Relaxed structures from a DFT study of interstitial Ta in WS2 (P63/mmc)

They can include metastable forms and reference structures, such as a clean host or a free molecule. Learned potentials proposed many of the starting structures, and made any amorphous part.

A periodic cell (S76TaW38, atomic moments summing to 0.7 μB), relaxed in r2SCAN+rVV10:
115
Lattice="-11.0967 -8.2372 0 -12.6819 5.4914 0 -6.341 0 -12.4942" pbc="T T T"
Ta -27.183 -1.387 -11.823
S -16.544 -7.538 -11.212
S -17.46 -4.572 -10.87
S -14.27 -4.649 -10.915
S -15.838 -1.826 -10.872
S -17.434 0.93 -10.864
S -14.249 0.93 -10.865
S -19.075 3.604 -10.859
S -15.812 3.698 -10.889
S -23.732 -4.58 -10.823
S -20.614 -4.561 -10.821
S -25.164 -1.882 -10.806
S -12.666 -1.854 -10.835
S -22.159 -1.808 -10.793
S -19.017 -1.817 -10.848
S -9.523 -1.833 -10.842
S -23.745 0.904 -10.833
S -20.605 0.913 -10.829
S -11.11 0.922 -10.831
S -8.077 0.927 -10.831
W -17.451 4.595 -9.381
W -17.525 -6.405 -9.323
W -25.313 -3.676 -9.258
W -15.855 -3.675 -9.326
W -12.646 -3.691 -9.265
W -19.011 -3.643 -9.282
W -20.57 -0.901 -9.254
W -17.417 -0.903 -9.305
W -14.263 -0.906 -9.307
W -11.094 -0.909 -9.274
W -7.953 -0.909 -9.281
W -22.184 1.844 -9.265
W -19.015 1.828 -9.279
W -12.68 1.828 -9.27
W -15.841 1.851 -9.315
W -14.092 -6.361 -9.195
W -22.173 -3.652 -9.246
W -23.704 -0.869 -9.197
W -9.551 1.85 -9.242
S -15.825 -7.292 -7.848
S -15.835 -1.839 -7.757
S -18.989 3.693 -7.758
S -15.876 3.694 -7.769
S -20.583 -4.551 -7.691
S -17.416 -4.58 -7.748
S -14.275 -4.517 -7.704
S -11.072 -4.523 -7.668
S -22.13 -1.823 -7.666
S -18.972 -1.82 -7.716
S -12.691 -1.828 -7.734
S -9.512 -1.818 -7.706
S -20.585 0.936 -7.702
S -17.408 0.927 -7.742
S -14.285 0.921 -7.736
S -11.119 0.908 -7.692
S -7.943 0.92 -7.707
S -12.659 3.648 -7.694
S -25.277 -1.862 -7.639
S -17.436 -6.405 -4.668
S -14.273 -6.402 -4.672
S -11.105 -6.398 -4.683
S -22.195 -3.662 -4.666
S -19.016 -3.677 -4.696
S -15.85 -3.658 -4.673
S -12.69 -3.648 -4.671
S -9.53 -3.629 -4.702
S -20.608 -0.901 -4.691
S -17.404 -0.901 -4.705
S -14.259 -0.905 -4.665
S -11.102 -0.899 -4.663
S -7.925 -0.901 -4.671
S -4.746 -0.901 -4.669
S -15.838 1.843 -4.667
S -12.682 1.839 -4.653
S -9.514 1.831 -4.662
S -18.996 1.861 -4.701
S -14.264 4.577 -4.659
W -7.927 -4.52 -3.168
W -18.985 -1.834 -3.172
W -12.687 -7.313 -3.113
W -20.598 -4.568 -3.111
W -17.436 -4.571 -3.113
W -14.267 -4.573 -3.109
W -11.094 -4.563 -3.125
W -22.206 -1.82 -3.125
W -15.849 -1.826 -3.114
W -12.682 -1.824 -3.103
W -9.514 -1.819 -3.112
W -6.335 -1.818 -3.116
W -17.434 0.92 -3.126
W -14.268 0.92 -3.096
W -11.099 0.924 -3.094
W -7.926 0.921 -3.103
W -4.756 0.921 -3.103
W -15.853 3.666 -3.1
W -12.681 3.666 -3.094
S -11.102 -6.385 -1.57
S -9.501 -3.655 -1.565
S -19.02 -3.629 -1.563
S -6.341 -3.65 -1.571
S -17.441 -0.913 -1.568
S -20.567 -0.85 -1.636
S -14.268 -6.399 -1.543
S -15.851 -3.655 -1.546
S -12.677 -3.659 -1.549
S -22.17 -3.648 -1.547
S -14.271 -0.915 -1.539
S -11.095 -0.912 -1.539
S -7.924 -0.912 -1.547
S -4.758 -0.908 -1.541
S -15.862 1.832 -1.543
S -12.685 1.836 -1.53
S -9.506 1.842 -1.54
S -6.341 1.841 -1.543
S -14.269 4.589 -1.539

A periodic cell (S76TaW38, charge +2, atomic moments summing to 2.2 μB), relaxed in r2SCAN+rVV10:
115
Lattice="-11.0967 -8.2372 0 -12.6819 5.4914 0 -6.341 0 -12.4942" pbc="T T T"
S -23.788 -4.568 -10.905
S -20.611 -4.569 -10.899
S -17.436 -4.59 -10.874
S -14.261 -4.567 -10.897
S -25.36 -1.825 -10.898
S -22.192 -1.827 -10.911
S -19.02 -1.837 -10.904
S -15.85 -1.837 -10.905
S -12.674 -1.819 -10.905
S -9.496 -1.816 -10.874
S -23.769 0.926 -10.905
S -20.608 0.915 -10.898
S -17.437 0.911 -10.897
S -14.277 0.923 -10.905
S -11.104 0.922 -10.897
S -15.868 3.672 -10.875
S -15.863 -7.325 -10.807
S -7.916 0.912 -10.807
S -19.022 3.675 -10.806
W -17.438 -6.377 -9.251
W -14.239 -6.386 -9.323
W -25.365 -3.655 -9.332
W -22.197 -3.653 -9.347
W -19.024 -3.66 -9.331
W -15.849 -3.659 -9.331
W -12.676 -3.65 -9.345
W -23.772 -0.91 -9.347
W -20.609 -0.917 -9.346
W -17.434 -0.92 -9.344
W -14.267 -0.911 -9.347
W -11.098 -0.908 -9.331
W -7.949 -0.926 -9.251
W -22.19 1.835 -9.332
W -19.022 1.8 -9.322
W -15.856 1.831 -9.331
W -12.691 1.836 -9.344
W -9.539 1.85 -9.324
W -17.415 4.565 -9.251
S -20.622 -4.561 -7.772
S -14.25 -4.558 -7.771
S -11.097 -4.574 -7.783
S -25.345 -1.82 -7.772
S -22.192 -1.826 -7.786
S -19.023 -1.825 -7.782
S -15.846 -1.823 -7.781
S -12.687 -1.823 -7.782
S -20.611 0.9 -7.771
S -17.433 0.898 -7.769
S -14.267 0.913 -7.782
S -11.115 0.927 -7.771
S -12.679 3.666 -7.782
S -15.822 -7.301 -7.726
S -17.436 -4.537 -7.741
S -9.542 -1.842 -7.741
S -7.957 0.936 -7.726
S -19.022 3.629 -7.724
S -15.822 3.645 -7.742
S -14.297 -6.391 -4.752
S -11.097 -6.374 -4.77
S -22.163 -3.682 -4.769
S -20.578 -0.903 -4.753
S -12.684 1.792 -4.754
S -14.298 4.555 -4.768
S -17.441 -6.411 -4.712
S -19.005 -3.673 -4.723
S -15.853 -3.658 -4.712
S -12.686 -3.644 -4.725
S -9.508 -3.646 -4.723
S -17.433 -0.923 -4.713
S -14.273 -0.922 -4.713
S -11.096 -0.921 -4.713
S -7.928 -0.919 -4.708
S -4.775 -0.926 -4.723
S -19.023 1.828 -4.711
S -15.87 1.813 -4.723
S -9.498 1.815 -4.722
W -12.705 -7.311 -3.243
W -20.58 -4.595 -3.17
W -14.264 -4.577 -3.163
W -7.93 -4.58 -3.163
W -11.097 -4.546 -3.172
W -22.171 -1.82 -3.243
W -19.022 -1.838 -3.163
W -12.685 -1.826 -3.15
W -14.271 0.913 -3.164
W -11.096 0.914 -3.163
W -4.754 0.909 -3.163
W -15.881 3.641 -3.171
W -12.682 3.631 -3.243
W -17.429 -4.581 -3.15
W -15.853 -1.834 -3.147
W -9.511 -1.828 -3.148
W -6.347 -1.836 -3.147
W -17.444 0.905 -3.149
W -7.923 0.908 -3.147
S -11.098 -6.421 -1.688
S -22.204 -3.657 -1.687
S -14.256 4.579 -1.687
S -14.251 -6.418 -1.619
S -19.016 -3.668 -1.597
S -15.843 -3.668 -1.589
S -12.683 -3.657 -1.597
S -9.512 -3.66 -1.596
S -6.35 -3.672 -1.589
S -20.623 -0.93 -1.62
S -17.446 -0.926 -1.589
S -14.269 -0.909 -1.59
S -11.099 -0.908 -1.59
S -7.928 -0.919 -1.583
S -4.76 -0.921 -1.596
S -15.858 1.822 -1.597
S -12.683 1.845 -1.62
S -9.509 1.824 -1.595
S -6.331 1.823 -1.59
Ta -0.001 -0.001 0

A periodic cell (S76TaW38, charge +4, atomic moments summing to 0.8 μB), relaxed in r2SCAN+rVV10:
115
Lattice="-11.0967 -8.2372 0 -12.6819 5.4914 0 -6.341 0 -12.4942" pbc="T T T"
Ta -6.346 -0.001 -12.49
S -7.986 0.956 -10.969
S -15.781 -7.348 -10.921
S -23.786 -4.567 -10.917
S -14.247 -4.554 -10.932
S -20.629 -4.543 -10.937
S -17.43 -4.548 -10.942
S -25.333 -1.828 -10.918
S -22.194 -1.825 -10.922
S -19.021 -1.829 -10.926
S -15.844 -1.827 -10.922
S -12.685 -1.819 -10.926
S -9.528 -1.843 -10.943
S -23.774 0.917 -10.926
S -20.612 0.893 -10.931
S -17.42 0.89 -10.916
S -14.276 0.917 -10.914
S -11.135 0.926 -10.935
S -18.959 3.613 -10.92
S -15.826 3.647 -10.907
W -17.429 -6.396 -9.404
W -14.23 -6.382 -9.367
W -22.199 -3.651 -9.361
W -19.026 -3.662 -9.374
W -15.841 -3.66 -9.37
W -12.672 -3.649 -9.367
W -23.768 -0.907 -9.357
W -20.607 -0.919 -9.362
W -17.432 -0.927 -9.358
W -14.264 -0.913 -9.356
W -11.095 -0.904 -9.374
W -7.926 -0.92 -9.406
W -22.185 1.831 -9.372
W -19.021 1.793 -9.365
W -12.691 1.838 -9.357
W -9.543 1.854 -9.386
W -25.358 -3.654 -9.346
W -15.852 1.826 -9.344
W -17.399 4.558 -9.329
S -7.925 0.918 -7.853
S -15.847 -7.304 -7.818
S -20.61 -4.577 -7.807
S -17.435 -4.594 -7.823
S -14.254 -4.565 -7.801
S -11.087 -4.561 -7.802
S -25.356 -1.811 -7.789
S -22.19 -1.826 -7.794
S -19.022 -1.842 -7.801
S -15.848 -1.839 -7.798
S -12.669 -1.821 -7.803
S -9.491 -1.814 -7.826
S -20.607 0.911 -7.799
S -17.446 0.902 -7.789
S -14.266 0.913 -7.787
S -11.093 0.926 -7.807
S -19.032 3.654 -7.817
S -15.838 3.656 -7.771
S -12.678 3.667 -7.79
S -17.445 -6.411 -4.701
S -14.285 -6.4 -4.721
S -11.09 -6.398 -4.677
S -19.03 -3.67 -4.685
S -15.857 -3.657 -4.704
S -9.516 -3.655 -4.693
S -12.677 -3.646 -4.703
S -20.63 -0.929 -4.668
S -17.453 -0.924 -4.689
S -14.275 -0.905 -4.694
S -11.1 -0.903 -4.691
S -7.933 -0.918 -4.698
S -4.767 -0.933 -4.703
S -19.036 1.817 -4.691
S -15.868 1.82 -4.691
S -12.687 1.849 -4.669
S -9.512 1.833 -4.684
S -14.276 4.559 -4.675
S -22.197 -3.663 -4.64
W -12.723 -7.302 -3.164
W -20.58 -4.598 -3.106
W -17.431 -4.582 -3.134
W -14.271 -4.57 -3.148
W -7.938 -4.575 -3.121
W -11.102 -4.538 -3.127
W -22.196 -1.824 -3.089
W -19.028 -1.841 -3.118
W -15.858 -1.832 -3.136
W -12.69 -1.818 -3.134
W -9.515 -1.825 -3.13
W -6.355 -1.837 -3.135
W -17.451 0.904 -3.125
W -14.281 0.916 -3.122
W -11.097 0.918 -3.118
W -7.924 0.907 -3.131
W -4.764 0.909 -3.146
W -15.892 3.637 -3.125
W -12.693 3.652 -3.089
S -14.296 -6.392 -1.586
S -11.161 -6.36 -1.573
S -18.988 -3.67 -1.557
S -15.847 -3.661 -1.578
S -6.349 -3.661 -1.566
S -12.702 -3.636 -1.576
S -9.51 -3.638 -1.561
S -20.594 -0.902 -1.55
S -17.438 -0.925 -1.566
S -14.278 -0.918 -1.57
S -11.101 -0.916 -1.566
S -7.929 -0.92 -1.57
S -4.789 -0.917 -1.574
S -15.876 1.81 -1.56
S -12.693 1.804 -1.55
S -9.494 1.799 -1.555
S -6.336 1.822 -1.575
S -14.342 4.604 -1.572
S -22.14 -3.696 -1.524

A periodic cell (S76TaW38, charge +3, atomic moments summing to 1.5 μB), relaxed in r2SCAN+rVV10:
115
Lattice="-11.0967 -8.2372 0 -12.6819 5.4914 0 -6.341 0 -12.4942" pbc="T T T"
S -15.849 -7.323 -10.925
S -23.784 -4.6 -10.918
S -20.604 -4.603 -10.916
S -17.45 -4.585 -10.92
S -14.291 -4.585 -10.923
S -25.366 -1.845 -10.904
S -19.027 -1.848 -10.902
S -15.866 -1.838 -10.925
S -12.698 -1.832 -10.934
S -9.512 -1.843 -10.932
S -23.813 0.88 -10.9
S -20.58 0.877 -10.896
S -17.422 0.904 -10.925
S -14.269 0.906 -10.93
S -11.098 0.898 -10.93
S -7.923 0.9 -10.93
S -19.009 3.662 -10.933
S -15.844 3.656 -10.925
S -22.194 -1.857 -10.846
W -17.44 -6.42 -9.365
W -14.272 -6.413 -9.355
W -25.363 -3.675 -9.352
W -15.865 -3.669 -9.363
W -12.713 -3.656 -9.365
W -17.44 -0.924 -9.354
W -14.275 -0.923 -9.37
W -11.103 -0.935 -9.373
W -7.922 -0.933 -9.372
W -22.197 1.828 -9.358
W -18.997 1.836 -9.364
W -15.848 1.821 -9.366
W -12.686 1.81 -9.365
W -9.509 1.806 -9.365
W -17.433 4.572 -9.369
W -22.195 -3.715 -9.345
W -19.028 -3.679 -9.348
W -23.806 -0.943 -9.306
W -20.585 -0.945 -9.302
S -15.857 -7.33 -7.802
S -20.608 -4.614 -7.789
S -17.439 -4.594 -7.797
S -14.278 -4.573 -7.798
S -11.113 -4.567 -7.796
S -22.197 -1.872 -7.769
S -19.005 -1.852 -7.77
S -25.386 -1.849 -7.773
S -15.852 -1.838 -7.802
S -12.694 -1.837 -7.807
S -9.513 -1.845 -7.808
S -20.597 0.925 -7.795
S -17.431 0.917 -7.798
S -14.269 0.902 -7.804
S -11.097 0.891 -7.808
S -7.924 0.893 -7.807
S -12.685 3.628 -7.79
S -19.013 3.657 -7.807
S -15.856 3.65 -7.802
S -17.437 -6.378 -4.697
S -14.27 -6.375 -4.696
S -11.1 -6.391 -4.706
S -19.029 -3.659 -4.703
S -12.676 -3.657 -4.702
S -9.512 -3.651 -4.71
S -22.192 -3.648 -4.708
S -15.852 -3.628 -4.685
S -20.618 -0.912 -4.714
S -17.447 -0.916 -4.703
S -14.254 -0.915 -4.702
S -11.084 -0.913 -4.714
S -7.921 -0.892 -4.712
S -4.752 -0.876 -4.713
S -9.508 1.842 -4.707
S -19.039 1.859 -4.735
S -15.851 1.873 -4.734
S -12.662 1.856 -4.732
S -14.27 4.61 -4.713
W -7.925 -4.563 -3.155
W -6.337 -1.806 -3.157
W -11.092 0.927 -3.153
W -17.462 0.957 -3.197
W -14.239 0.957 -3.194
W -15.852 3.71 -3.154
W -12.683 3.681 -3.154
W -12.681 -7.298 -3.141
W -20.613 -4.569 -3.14
W -17.442 -4.554 -3.13
W -14.262 -4.552 -3.129
W -11.091 -4.566 -3.14
W -22.201 -1.818 -3.146
W -19.058 -1.839 -3.147
W -15.85 -1.81 -3.127
W -12.643 -1.838 -3.146
W -9.496 -1.818 -3.149
W -7.924 0.932 -3.143
W -4.757 0.944 -3.138
S -14.266 -6.387 -1.574
S -11.095 -6.395 -1.579
S -19.041 -3.662 -1.572
S -12.663 -3.66 -1.57
S -22.202 -3.649 -1.584
S -15.852 -3.644 -1.567
S -9.498 -3.649 -1.586
S -6.344 -3.635 -1.602
S -20.633 -0.901 -1.586
S -17.512 -0.866 -1.618
S -14.188 -0.865 -1.615
S -11.065 -0.904 -1.587
S -7.916 -0.9 -1.587
S -4.76 -0.886 -1.587
S -9.516 1.836 -1.584
S -6.346 1.849 -1.575
S -15.853 1.858 -1.631
S -12.674 1.854 -1.599
S -14.262 4.604 -1.587
Ta -15.85 -0.09 -0.04

A periodic cell (S36TaW18, charge +3, atomic moments summing to 1.4 μB), relaxed in r2SCAN+rVV10:
55
Lattice="9.5115 0 0 4.7557 8.2372 0 0 0 12.4942" pbc="T T T"
S 7.96 0.961 1.448
S 3.223 3.642 1.445
S 9.504 3.644 1.446
S 4.818 6.409 1.448
S 11.119 6.413 1.417
S 1.612 0.927 1.487
S 4.772 0.957 1.45
S 6.361 3.669 1.484
S 7.915 6.405 1.452
W 11.116 4.511 2.948
W 12.757 7.359 2.948
W 3.193 1.836 3.044
W 6.361 1.829 3.03
W 9.531 1.837 3.04
W 4.769 4.585 3.03
W 7.948 4.581 3.033
W 6.363 7.329 3.041
W 9.478 7.356 2.954
S 11.13 6.406 4.305
S 1.611 0.928 4.607
S 4.789 0.909 4.591
S 7.947 0.91 4.581
S 3.185 3.68 4.587
S 6.361 3.669 4.592
S 9.547 3.681 4.584
S 4.766 6.422 4.579
S 7.967 6.417 4.586
Ta 11.052 6.437 6.622
S 3.156 1.846 7.946
S 6.321 1.841 7.945
S 4.74 4.583 7.944
S 7.905 4.584 7.947
S 9.49 1.844 7.951
S 11.082 4.544 8.01
S 6.322 7.324 7.955
S 9.439 7.367 8.027
S 12.7 7.353 8.015
W 1.576 0.932 9.502
W 4.747 0.967 9.532
W 7.905 0.957 9.524
W 3.188 3.669 9.526
W 6.327 3.673 9.499
W 9.472 3.671 9.522
W 4.76 6.398 9.525
W 7.891 6.396 9.529
W 11.081 6.424 9.601
S 3.146 1.842 11.081
S 9.505 1.839 11.074
S 6.328 1.855 11.089
S 4.754 4.578 11.088
S 7.895 4.573 11.087
S 11.081 4.564 11.095
S 6.324 7.342 11.077
S 9.47 7.347 11.098
S 12.688 7.345 11.096

A periodic cell (S36TaW18, atomic moments summing to 0.8 μB), relaxed in r2SCAN+rVV10:
55
Lattice="9.5115 0 0 4.7557 8.2372 0 0 0 12.4942" pbc="T T T"
S 1.591 0.92 1.585
S 4.746 0.904 1.577
S 7.945 0.911 1.56
S 3.16 3.635 1.58
S 9.529 3.637 1.576
S 6.345 3.662 1.554
S 4.765 6.393 1.556
S 7.927 6.396 1.56
S 11.098 6.386 1.561
W 6.349 1.828 3.101
W 9.514 1.815 3.149
W 4.751 4.556 3.123
W 7.93 4.558 3.122
W 11.095 4.561 3.135
W 6.34 7.314 3.124
W 9.514 7.295 3.12
W 12.684 7.305 3.106
W 3.165 1.813 3.156
S 1.586 0.896 4.713
S 4.827 0.881 4.704
S 7.885 0.884 4.694
S 3.178 3.656 4.703
S 6.346 3.654 4.678
S 9.512 3.656 4.703
S 4.761 6.392 4.674
S 7.92 6.388 4.679
S 11.112 6.428 4.701
Ta 6.265 0.056 6.775
S 9.273 7.137 7.614
S 12.891 7.266 7.644
S 9.559 1.871 7.847
S 6.379 2.048 7.821
S 11.121 4.591 7.831
S 3.212 1.836 7.858
S 4.795 4.621 7.883
S 7.917 4.601 7.902
S 6.337 7.313 7.894
W 11.067 6.522 9.295
W 1.614 0.924 9.412
W 4.861 0.904 9.368
W 7.932 0.968 9.364
W 3.228 3.694 9.417
W 9.538 3.696 9.413
W 6.35 3.754 9.498
W 4.791 6.408 9.485
W 7.912 6.423 9.479
S 3.224 1.831 10.938
S 9.526 1.843 10.947
S 11.134 4.659 10.905
S 9.559 7.354 10.942
S 12.63 7.364 10.905
S 6.367 1.848 10.965
S 4.741 4.602 11.041
S 7.985 4.594 11.038
S 6.347 7.371 11.027

A periodic cell (S36TaW18, atomic moments summing to 0.8 μB), relaxed in r2SCAN+rVV10:
55
Lattice="9.5115 0 0 4.7557 8.2372 0 0 0 12.4942" pbc="T T T"
S 6.396 3.86 1.339
S 4.713 0.85 1.491
S 8.055 0.856 1.494
S 3.169 3.658 1.52
S 9.629 3.663 1.518
S 4.77 6.422 1.529
S 8.022 6.423 1.532
S 1.641 0.911 1.558
S 11.151 6.484 1.656
W 6.371 1.936 2.72
W 4.788 4.54 3.015
W 7.999 4.523 3.015
W 3.232 1.803 3.123
W 9.55 1.813 3.113
W 11.148 4.59 3.131
W 6.388 7.263 3.082
W 12.819 7.348 3.192
W 9.477 7.356 3.205
S 6.396 3.529 4.537
S 1.634 0.9 4.62
S 3.24 3.651 4.647
S 4.868 6.273 4.644
S 7.922 6.265 4.634
S 9.564 3.651 4.654
S 11.151 6.47 4.739
S 4.143 0.579 5.113
S 8.606 0.606 5.071
Ta 6.37 1.159 5.061
S 6.336 1.82 7.696
S 4.745 4.58 7.744
S 7.929 4.58 7.744
S 3.154 1.844 7.761
S 9.522 1.846 7.764
S 11.095 4.576 7.758
S 6.335 7.324 7.75
S 9.512 7.296 7.766
S 12.676 7.295 7.764
W 1.586 0.919 9.317
W 4.748 0.912 9.296
W 7.935 0.912 9.294
W 3.172 3.667 9.319
W 6.342 3.669 9.289
W 9.511 3.67 9.319
W 4.759 6.407 9.316
W 7.922 6.407 9.314
W 11.098 6.403 9.328
S 6.337 1.827 10.838
S 3.173 1.826 10.874
S 9.5 1.827 10.872
S 4.763 4.572 10.868
S 7.914 4.572 10.867
S 11.095 4.574 10.886
S 6.335 7.32 10.879
S 9.504 7.324 10.874
S 12.682 7.326 10.876

A periodic cell (S36TaW18, charge +3, net moment 2 μB), relaxed in HSE06:
55
Lattice="9.5115 0 0 4.7557 8.2372 0 0 0 12.4942" pbc="T T T"
Ta 14.253 8.229 0.002
S 4.748 0.914 1.607
S 7.934 0.982 1.624
S 3.162 3.661 1.604
S 6.345 3.667 1.604
S 9.508 3.671 1.628
S 4.813 6.387 1.629
S 7.928 6.406 1.63
S 11.084 6.405 1.611
S 1.574 0.913 1.672
W 12.676 7.322 3.138
W 3.183 1.84 3.159
W 6.314 1.837 3.153
W 9.506 1.86 3.21
W 4.746 4.55 3.153
W 7.918 4.574 3.175
W 11.095 4.575 3.164
W 6.361 7.306 3.213
W 9.508 7.325 3.166
S 1.602 0.93 4.733
S 4.756 0.925 4.716
S 7.906 0.913 4.707
S 3.174 3.663 4.716
S 6.324 3.653 4.716
S 9.513 3.684 4.736
S 4.738 6.395 4.707
S 7.944 6.401 4.738
S 11.114 6.42 4.702
S 6.323 1.837 7.75
S 3.155 1.819 7.783
S 9.529 1.843 7.78
S 4.755 4.554 7.752
S 7.944 4.584 7.773
S 11.092 4.573 7.772
S 6.361 7.324 7.78
S 9.509 7.312 7.771
S 12.664 7.306 7.756
W 1.593 0.916 9.346
W 4.76 0.912 9.321
W 7.907 0.931 9.274
W 3.172 3.663 9.323
W 6.349 3.664 9.313
W 9.521 3.685 9.336
W 4.762 6.378 9.277
W 7.951 6.4 9.336
W 11.083 6.396 9.329
S 12.691 7.324 10.812
S 3.183 1.832 10.875
S 6.339 1.831 10.857
S 9.459 1.845 10.86
S 4.76 4.567 10.859
S 7.923 4.57 10.884
S 11.105 4.576 10.883
S 6.331 7.263 10.866
S 9.519 7.324 10.88

A periodic cell (S36TaW18, charge +2, net moment 3 μB), relaxed in HSE06:
55
Lattice="9.5115 0 0 4.7557 8.2372 0 0 0 12.4942" pbc="T T T"
S 4.758 0.918 1.643
S 3.169 3.669 1.642
S 6.348 3.67 1.637
S 1.569 0.91 1.711
S 7.943 0.911 1.706
S 9.512 3.659 1.662
S 4.756 6.431 1.708
S 7.921 6.415 1.662
S 11.104 6.416 1.664
W 3.183 1.841 3.19
W 6.324 1.842 3.19
W 4.755 4.559 3.19
W 7.923 4.577 3.201
W 11.093 4.575 3.201
W 9.507 7.323 3.202
W 9.506 1.852 3.254
W 6.354 7.31 3.255
W 12.66 7.312 3.255
S 4.759 0.929 4.744
S 3.18 3.663 4.744
S 6.335 3.662 4.745
S 1.611 0.934 4.769
S 7.904 0.934 4.771
S 9.513 3.686 4.766
S 4.756 6.384 4.771
S 7.946 6.4 4.767
S 11.077 6.399 4.767
S 3.189 1.838 7.721
S 6.32 1.837 7.721
S 9.511 1.853 7.716
S 4.754 4.551 7.722
S 7.931 4.575 7.743
S 11.086 4.574 7.744
S 6.363 7.304 7.717
S 9.507 7.308 7.743
S 12.656 7.303 7.719
W 1.607 0.925 9.233
W 7.912 0.927 9.232
W 4.761 6.386 9.234
W 4.76 0.914 9.286
W 3.174 3.662 9.286
W 6.343 3.66 9.287
W 9.512 3.678 9.298
W 7.943 6.395 9.298
W 11.083 6.396 9.297
S 3.162 1.821 10.824
S 6.346 1.822 10.825
S 9.51 1.807 10.78
S 4.754 4.579 10.826
S 11.097 4.569 10.846
S 6.324 7.327 10.782
S 9.509 7.319 10.844
S 12.697 7.327 10.776
S 7.919 4.567 10.851
Ta 14.265 8.236 12.491

A periodic cell (S36TaW18, charge +1, net moment 4 μB), relaxed in HSE06:
55
Lattice="9.5115 0 0 4.7557 8.2372 0 0 0 12.4942" pbc="T T T"
S 1.572 0.872 1.714
S 4.766 0.887 1.659
S 7.939 0.874 1.704
S 3.174 3.632 1.656
S 6.342 3.627 1.655
S 9.512 3.623 1.669
S 4.757 6.397 1.703
S 7.925 6.377 1.669
S 11.101 6.376 1.671
W 3.183 1.805 3.203
W 6.335 1.799 3.224
W 4.751 4.53 3.213
W 7.921 4.541 3.211
W 11.095 4.536 3.21
W 9.505 7.289 3.213
W 9.502 1.812 3.26
W 6.357 7.27 3.261
W 12.666 7.284 3.26
S 1.608 0.894 4.775
S 4.754 0.891 4.76
S 7.913 0.891 4.795
S 3.175 3.625 4.758
S 6.329 3.627 4.761
S 9.512 3.648 4.773
S 4.755 6.358 4.785
S 7.946 6.363 4.777
S 11.079 6.363 4.774
S 3.189 1.839 7.722
S 6.322 1.838 7.718
S 9.513 1.843 7.71
S 4.756 4.553 7.723
S 7.938 4.575 7.734
S 11.092 4.574 7.736
S 6.354 7.311 7.701
S 9.511 7.31 7.735
S 12.659 7.307 7.72
W 1.601 0.917 9.236
W 7.91 0.93 9.234
W 4.765 6.39 9.236
W 4.763 0.912 9.282
W 3.173 3.665 9.285
W 6.347 3.66 9.284
W 9.515 3.67 9.281
W 7.931 6.402 9.271
W 11.082 6.396 9.29
S 3.168 1.825 10.824
S 6.343 1.824 10.826
S 9.512 1.804 10.794
S 4.756 4.578 10.826
S 7.925 4.574 10.841
S 11.092 4.569 10.838
S 6.328 7.33 10.795
S 9.501 7.313 10.835
S 12.693 7.327 10.777
Ta 4.744 8.216 12.493

A periodic cell (S36TaW18, net moment 1 μB), relaxed in HSE06:
55
Lattice="9.5115 0 0 4.7557 8.2372 0 0 0 12.4942" pbc="T T T"
Ta 2.874 1.469 0.657
S 0.881 0.636 1.217
S 3.19 3.632 1.598
S 6.368 3.671 1.642
S 9.529 3.681 1.614
S 11.129 6.407 1.633
S 7.978 6.45 1.591
S 4.881 0.904 1.667
S 7.81 0.951 1.682
S 4.733 6.319 1.655
W 9.482 1.832 3.132
W 6.346 7.355 3.078
W 4.816 4.539 3.237
W 7.952 4.612 3.159
W 11.116 4.572 3.171
W 9.558 7.322 3.197
W 12.676 7.317 3.193
W 3.314 1.883 3.285
W 6.361 1.909 3.286
S 1.621 0.943 4.626
S 9.54 3.67 4.7
S 11.128 6.396 4.734
S 4.828 6.455 4.699
S 7.922 6.463 4.685
S 4.833 0.889 4.82
S 7.984 0.93 4.752
S 3.186 3.732 4.782
S 6.424 3.746 4.793
S 3.169 1.837 7.772
S 6.36 1.841 7.753
S 9.519 1.83 7.77
S 4.778 4.598 7.758
S 7.931 4.582 7.775
S 11.082 4.587 7.755
S 6.345 7.33 7.779
S 9.514 7.307 7.756
S 12.683 7.32 7.773
W 1.582 0.921 9.326
W 4.791 0.907 9.281
W 7.932 0.923 9.314
W 3.175 3.709 9.286
W 6.35 3.666 9.316
W 9.521 3.667 9.319
W 4.767 6.417 9.324
W 7.938 6.417 9.323
W 11.096 6.408 9.316
S 3.213 1.879 10.811
S 6.339 1.825 10.857
S 9.503 1.84 10.863
S 4.756 4.58 10.859
S 7.93 4.576 10.87
S 11.104 4.576 10.867
S 6.355 7.318 10.874
S 9.516 7.335 10.864
S 12.678 7.323 10.867

A periodic cell (S36TaW18, charge -1, net moment 4 μB), relaxed in HSE06:
55
Lattice="9.5115 0 0 4.7557 8.2372 0 0 0 12.4942" pbc="T T T"
Ta 3.09 1.787 0.437
S 1.389 0.804 1.603
S 4.851 0.9 1.67
S 7.922 0.928 1.718
S 3.206 3.75 1.676
S 6.355 3.668 1.707
S 9.52 3.658 1.698
S 4.761 6.397 1.716
S 7.93 6.413 1.696
S 11.095 6.403 1.719
W 7.936 4.58 3.248
W 12.679 7.319 3.249
W 3.191 1.842 3.267
W 6.353 1.848 3.275
W 9.486 1.843 3.278
W 4.778 4.576 3.274
W 11.082 4.559 3.275
W 6.343 7.29 3.275
W 9.491 7.313 3.274
S 1.606 0.925 4.784
S 4.758 0.918 4.804
S 7.925 0.903 4.816
S 3.177 3.663 4.806
S 6.369 3.675 4.814
S 9.502 3.67 4.811
S 4.749 6.413 4.812
S 7.932 6.395 4.81
S 11.094 6.405 4.797
S 3.173 1.833 7.666
S 6.377 1.848 7.683
S 9.484 1.84 7.689
S 4.791 4.594 7.687
S 7.933 4.579 7.73
S 11.065 4.592 7.687
S 6.335 7.294 7.686
S 9.515 7.287 7.686
S 12.68 7.32 7.724
W 1.556 0.899 9.189
W 4.803 0.896 9.182
W 3.177 3.712 9.185
W 7.929 0.926 9.261
W 6.345 3.66 9.26
W 9.525 3.654 9.262
W 4.768 6.407 9.259
W 7.927 6.427 9.259
W 11.09 6.403 9.256
S 3.187 1.839 10.643
S 6.315 1.819 10.797
S 9.536 1.812 10.805
S 4.737 4.562 10.796
S 7.928 4.579 10.808
S 11.118 4.562 10.798
S 9.511 7.347 10.797
S 12.677 7.318 10.808
S 6.34 7.352 10.802
